Computed properties of CsRbPb2Cl3IBr2 (Pmm2)

CsRbPb2Cl3IBr2 was derived from Cs2Pb2Cl3Br3 (P-4m2; itself made from CsPbBr3 by substitution) by rearranging the Cl and Br atoms into a pattern of space group Pmmm, then replacing 33.3% of the Br by I in an ordered pattern, then replacing 50% of the Cs by Rb in an ordered pattern.

Structure relaxed by PBEsol in our DFT code. Also run on that structure: the hybrid PBE0 (VASP). Relaxed separately: the machine-learned potential MACE-MPA-0.

Computing times, on virtual CPUs of a shared Intel Xeon (Granite Rapids) server
Method | k-points | One run
PBEsol (our DFT code) | 4×5×2 | 2.5 min on 1 CPU
r2SCAN (our DFT code) | 4×5×2 | 89 s on 1 CPU
PBE0 (VASP) | 2×3×1 | not given
MACE-MPA-0 | n/a | under 1 s on 1 CPU
One run is the wall time to compute the 10-atom cell from scratch, at fixed geometry with those k-points, plus any analysis of its bands, orbitals and charges, which differs between methods.

A machine-learned potential finds that this structure, once disturbed, distorts and gains at least 31 meV per atom. The PBE0 k-mesh misses a band edge, which was reached by a step of 0.39 eV along the PBEsol bands. Spin-orbit coupling is left out of the properties listed below, though the crystal holds I and Pb. The formation energy's elemental references include the Br2 molecule and the I2 molecule.

Property | PBEsol | PBE0 | MACE-MPA-0
Band gap (eV) | 1.56 | 3.09 | n/a
Formation energy (eV/atom) | −1.399 | n/a | −1.468
Volume per atom (Å³) | 39.23 | n/a | 42.05
Harmonic-mean electron mass (m_e) | 0.241 | n/a | n/a

In PBEsol the gap is direct; the valence edge is mainly Pb s, I p and Cl p; the conduction edge is mainly Pb p.

At 0 K, PBEsol finds it unstable, with imaginary vibration at the zone centre (down to 46i cm⁻¹).

The crystal is orthorhombic (Pmm2). Its primitive cell in extended XYZ format, in Å:
10
Lattice="0 6.0905 0 5.5633 0 0 0 0 -11.5765" pbc="T T T"
Cl 0 3.045 -3.024
Cl 2.782 3.045 -11.514
Cl 0 3.045 -9.207
I 2.782 0 -8.315
Br 2.782 0 -2.549
Br 2.782 3.045 -5.695
Rb 0 0 -11.102
Cs 0 0 -5.136
Pb 2.782 3.045 -2.73
Pb 2.782 3.045 -8.72